Relaxed structures: TiZrTe4

A uniaxial stress strained TiZrTe4 along [010]. Positive strain is tensile. Indices refer to the conventional cell of the ordered crystal (P2/m). On the hexagonal axes of the simpler crystal in which Ti and Zr aren't told apart, [010] is of the type <11-20>. The atoms and the rest of the lattice relaxed, so that the only stress is the imposed one.

TiZrTe4 (P2/m), -2.4% uniaxial strain along [010], relaxed in rev-vdW-DF2 (VASP):
{"group": "P2/m", "cell": {"a": 6.618, "b": 3.746, "c": 6.722, "beta": 90.8}, "sites": [["Te", "2m", 0.2742, 0, 0.3236], ["Te", "2n", 0.264, 0.5, 0.844], ["Ti", "1a", 0, 0, 0], ["Zr", "1f", 0, 0.5, 0.5]]}

TiZrTe4 (P2/m), -1.2% uniaxial strain along [010], relaxed in rev-vdW-DF2 (VASP):
{"group": "P2/m", "cell": {"a": 6.598, "b": 3.792, "c": 6.706, "beta": 90.49}, "sites": [["Te", "2m", 0.2737, 0, 0.3235], ["Te", "2n", 0.2636, 0.5, 0.8439], ["Ti", "1a", 0, 0, 0], ["Zr", "1f", 0, 0.5, 0.5]]}

TiZrTe4 (P2/m), +1.2% uniaxial strain along [010], relaxed in rev-vdW-DF2 (VASP):
{"group": "P2/m", "cell": {"a": 6.554, "b": 3.884, "c": 6.673, "beta": 90.15}, "sites": [["Te", "2m", 0.2728, 0, 0.6767], ["Te", "2n", 0.263, 0.5, 0.1563], ["Ti", "1a", 0, 0, 0], ["Zr", "1f", 0, 0.5, 0.5]]}

TiZrTe4 (P2/m), +2.4% uniaxial strain along [010], relaxed in rev-vdW-DF2 (VASP):
{"group": "P2/m", "cell": {"a": 6.534, "b": 3.93, "c": 6.655, "beta": 90.45}, "sites": [["Te", "2m", 0.2722, 0, 0.6767], ["Te", "2n", 0.2626, 0.5, 0.1564], ["Ti", "1a", 0, 0, 0], ["Zr", "1f", 0, 0.5, 0.5]]}

TiZrTe4 (P2/m), +2.4% uniaxial strain along [010], other dimensions held, relaxed in rev-vdW-DF2 (VASP):
{"group": "P2/m", "cell": {"a": 6.575, "b": 3.93, "c": 6.689, "beta": 90.17}, "sites": [["Te", "2m", 0.2703, 0, 0.3253], ["Te", "2n", 0.2608, 0.5, 0.8456], ["Ti", "1a", 0, 0, 0], ["Zr", "1f", 0, 0.5, 0.5]]}
